Relaxed structures: InF3

In InF3, a fraction x of the In atoms was replaced by Tl. Every composition used one cell of 8 atoms with 2 of these sites, and the atoms and the lattice relaxed.

InF3 (R-3c), relaxed in PW91 (GPAW):
{"group": "R-3c", "cell": {"a": 5.528, "c": 14.551}, "sites": [["F", "18e", 0, 0.3889, 0.25], ["In", "6b", 0, 0, 0]]}

TlInF6 (R-3), relaxed in PBE (Quantum ESPRESSO) (doubtful):
{"group": "R-3", "cell": {"a": 5.59, "c": 14.933}, "sites": [["F", "18f", 0.0086, 0.626, 0.248], ["In", "3b", 0, 0, 0.5], ["Tl", "3a", 0, 0, 0]]}

TlInF6 (R-3), relaxed in PW91 (GPAW):
{"group": "R-3", "cell": {"a": 5.522, "c": 14.965}, "sites": [["F", "18f", 0.008, 0.632, 0.2481], ["In", "3b", 0, 0, 0.5], ["Tl", "3a", 0, 0, 0]]}

TlF3 (R-3c), relaxed in PBE (Quantum ESPRESSO):
{"group": "R-3c", "cell": {"a": 5.608, "c": 15.365}, "sites": [["F", "18e", 0, 0.3645, 0.75], ["Tl", "6b", 0, 0, 0]]}

TlF3 (R-3c), relaxed in PW91 (GPAW):
{"group": "R-3c", "cell": {"a": 5.56, "c": 15.339}, "sites": [["F", "18e", 0, 0.3621, 0.75], ["Tl", "6b", 0, 0, 0]]}
